TiV2Ir (P42/mmc)

The starting structure is a calculated one from the Open Quantum Materials Database.

r2SCAN: meta-GGA DFT (our DFT code), gave the structure
PBEsol: plane-wave DFT (our DFT code), relaxed for itself

Computing times, on virtual CPUs of a shared AMD EPYC server
Method | k-points | One run
r2SCAN (our DFT code) | 8×8×8 | 44 s on 1 CPU
PBEsol (our DFT code) | 8×8×8 | 39 s on 1 CPU
LAK (VASP) | 8×8×8 | not given
TASK (VASP) | 8×8×8 | not given
HSE06 (our DFT code) | 7×7×7 | 38 s on 6 CPUs
One run is the wall time to compute the 8-atom cell from scratch, at fixed geometry with those k-points, plus any analysis of its bands, orbitals and charges, which differs between methods.

The resistivity is only the part that phonons cause in a perfect, ordered crystal, by the Boltzmann equation with harmonic phonons and no thermal expansion. In tests, half of 74 compounds measured 1.1 to 2 times r2SCAN's value, or 1.2 to 2.1 times PBEsol's, in part from their defects. A quarter measured more, carbides often several times as much, and a few about a third less than was computed. Spin-orbit coupling is left out, and can matter with Ir: in tests with Ta, W, Re, Ir and Pt, leaving it out put the resistivity 4 to 36% low. The mean over directions is the inverse of the mean conductivity, and is near a polycrystal's value.

The crystal is tetragonal (P42/mmc). Its primitive cell in extended XYZ format, in Å:
8
Lattice="4.8097 0 0 0 4.8097 0 0 0 4.8704" pbc="T T T"
Ti 0 0 1.218
Ti 0 0 3.653
V 1.215 2.405 2.435
V 3.595 2.405 2.435
V 2.405 1.215 0
V 2.405 3.595 0
Ir 0 2.405 0
Ir 2.405 0 2.435

Property | r2SCAN | PBEsol
Formation energy (eV/atom) | −0.574 | −0.529
Volume per atom (Å³) | 14.08 | 13.81
Resistivity from phonons at 300 K (mean over directions), in μΩ cm | 29.2 | 24.8
Bulk modulus (GPa) | n/a | 231

It has no band gap in r2SCAN, and the states at the Fermi level are mainly V d and Ti d. It has none in HSE06 either.

At 0 K, r2SCAN finds no imaginary vibration in a supercell of 216 atoms.